Orthorhombic LiInTaP3 from first principles

LiInTaP3 was built from LiAlVP3 (Ama2; itself made from LiTi2N3 by substitution) by replacing V by Ta, then replacing Al by In.

How was it computed?
PBEsol: plane-wave DFT, gave the structure
PET-MAD-S 1.6: machine-learned potential, relaxed for itself
r2SCAN: meta-GGA DFT, relaxed for itself

Computing times, on virtual CPUs of a shared Intel Xeon (Granite Rapids) server
Method | k-points | One run
PBEsol | 7×5×5 | 3.9 min on 1 CPU
r2SCAN | 7×5×5 | 1.8 min on 1 CPU
PET-MAD-S 1.6 | n/a | 1.1 s on 1 CPU
One run is the wall time to compute the 12-atom cell from scratch, at fixed geometry with those k-points, plus any analysis of its bands, orbitals and charges, which differs between methods.

The density of states is a broadened average over interpolated bands, and can be 20% or more from the value at the Fermi level itself. The formation energy's elemental references include orthorhombic P.

Where are the atoms?
The crystal is orthorhombic (Ama2). Its primitive cell in fractional coordinates:
a, b, c = 4.911, 8.308, 8.308 Å; α, β, γ = 51.09°, 90°, 90°
Li 0.25 0.3802 0.6723
Li 0.75 0.6723 0.3802
In 0.25 0.6678 0.0299
In 0.75 0.0299 0.6678
P 0.75 0.987 0.3552
P 0.75 0.6181 0.9737
P 0.25 0.9737 0.6181
P 0.25 0.3552 0.987
P 0.75 0.3041 0.7124
P 0.25 0.7124 0.3041
Ta 0.25 0.9978 0.3014
Ta 0.75 0.3014 0.9978

What does the calculation predict?
Property | Method and value
Formation energy (eV/atom) | PBEsol gives −0.165, PET-MAD-S 1.6 gives −0.308, r2SCAN gives −0.278
Volume per atom (Å³) | PBEsol gives 21.98, PET-MAD-S 1.6 gives 22.05, r2SCAN gives 22.62
Bulk modulus (GPa) | PET-MAD-S 1.6 gives 46
Density of states within 0.4 eV of E_F (states/eV per atom) | PBEsol gives 0.34, r2SCAN gives 0.31

It has no band gap in PBEsol, and the states at the Fermi level are mainly P p and Ta d.

What is known of its stability?
At 0 K, PET-MAD-S 1.6 finds no imaginary vibration in a supercell of 24 atoms.